Relaxed structures: Ca2Ga4SnGe

Superlattices of Ca2Ga4SnGe and Ca2Al4SnGe were built with (001) interfaces. Each has n planes of Ga and then n of Al, and n was varied. Indices refer to the conventional cell of the ordered crystal (Cmmm). On the tetragonal axes of the simpler crystal in which Ge and Sn aren't told apart, (001) is of the type {100}. Each stands free: its atoms and lattice relaxed, so the two kinds of layer share one in-plane lattice. The two pure crystals are given unstrained, in the same structure.

Ca2Ga4SnGe (Cmmm), unstable to distortion according to a learned potential, relaxed in PBEsol (VASP):
{"group": "Cmmm", "cell": {"a": 8.607, "b": 8.725, "c": 4.365}, "sites": [["Ca", "4g", 0.2394, 0.5, 0], ["Ga", "4f", 0.25, 0.25, 0.5], ["Ga", "4i", 0, 0.2493, 0], ["Ge", "2c", 0, 0.5, 0.5], ["Sn", "2d", 0, 0, 0.5]]}

Ca2Ga4SnGe (Cmmm), unstable to distortion according to a learned potential, relaxed in vdW-DF2 (VASP):
{"group": "Cmmm", "cell": {"a": 9.12, "b": 9.523, "c": 4.578}, "sites": [["Ca", "4g", 0.2342, 0.5, 0], ["Ga", "4f", 0.25, 0.25, 0.5], ["Ga", "4i", 0, 0.2458, 0], ["Ge", "2c", 0, 0.5, 0.5], ["Sn", "2d", 0, 0, 0.5]]}

Ca2Al2Ga2SnGe (Cmmm), 1 + 1 superlattice, unstable to distortion according to a learned potential, relaxed in PBEsol (VASP):
{"group": "Cmmm", "cell": {"a": 8.825, "b": 8.879, "c": 4.177}, "sites": [["Al", "4i", 0, 0.2483, 0], ["Ca", "4g", 0.2409, 0, 0], ["Ga", "4f", 0.25, 0.25, 0.5], ["Ge", "2d", 0, 0, 0.5], ["Sn", "2c", 0, 0.5, 0.5]]}

Ca2Al2Ga2SnGe (Cmmm), 1 + 1 superlattice, unstable to distortion according to a learned potential, relaxed in vdW-DF2 (VASP):
{"group": "Cmmm", "cell": {"a": 9.38, "b": 9.52, "c": 4.324}, "sites": [["Al", "4g", 0.2499, 0.5, 0], ["Ca", "4i", 0, 0.238, 0], ["Ga", "4f", 0.25, 0.25, 0.5], ["Ge", "2d", 0, 0, 0.5], ["Sn", "2c", 0, 0.5, 0.5]]}

Ca2Al2Ga2SnGe (Cmm2), 2 + 2 superlattice, unstable to distortion according to a learned potential, relaxed in PBEsol (VASP):
{"group": "Cmm2", "cell": {"a": 8.528, "b": 8.898, "c": 8.643}, "sites": [["Al", "4c", 0.25, 0.25, 0.7528], ["Al", "4e", 0, 0.2527, 0.9978], ["Ca", "4d", 0.2358, 0.5, 0.4971], ["Ca", "4d", 0.2437, 0.5, 0.0018], ["Ga", "4c", 0.25, 0.25, 0.2451], ["Ga", "4e", 0, 0.2469, 0.5054], ["Ge", "2b", 0, 0.5, 0.2426], ["Ge", "2b", 0, 0.5, 0.7563], ["Sn", "2a", 0, 0, 0.2508], ["Sn", "2a", 0, 0, 0.7501]]}

Ca2Al2Ga2SnGe (Cmm2), 2 + 2 superlattice, unstable to distortion according to a learned potential, relaxed in vdW-DF2 (VASP):
{"group": "Cmm2", "cell": {"a": 8.893, "b": 9.509, "c": 9.145}, "sites": [["Al", "4c", 0.25, 0.25, 0.24], ["Al", "4e", 0, 0.2485, 0.0204], ["Ca", "4d", 0.2323, 0, 0.4983], ["Ca", "4d", 0.2413, 0, 0.9943], ["Ga", "4c", 0.25, 0.25, 0.7563], ["Ga", "4e", 0, 0.2555, 0.4984], ["Ge", "2a", 0, 0, 0.2374], ["Ge", "2a", 0, 0, 0.7539], ["Sn", "2b", 0, 0.5, 0.2464], ["Sn", "2b", 0, 0.5, 0.7471]]}

Ca2Al4SnGe (Cmmm), unstable to distortion according to a learned potential, relaxed in PBEsol (VASP):
{"group": "Cmmm", "cell": {"a": 8.54, "b": 8.959, "c": 4.275}, "sites": [["Al", "4f", 0.25, 0.25, 0.5], ["Al", "4i", 0, 0.2495, 0], ["Ca", "4g", 0.2402, 0.5, 0], ["Ge", "2c", 0, 0.5, 0.5], ["Sn", "2d", 0, 0, 0.5]]}

Ca2Al4SnGe (Cmmm), unstable to distortion according to a learned potential, relaxed in vdW-DF2 (VASP):
{"group": "Cmmm", "cell": {"a": 8.877, "b": 9.495, "c": 4.433}, "sites": [["Al", "4f", 0.25, 0.25, 0.5], ["Al", "4i", 0, 0.2476, 0], ["Ca", "4g", 0.2377, 0.5, 0], ["Ge", "2c", 0, 0.5, 0.5], ["Sn", "2d", 0, 0, 0.5]]}
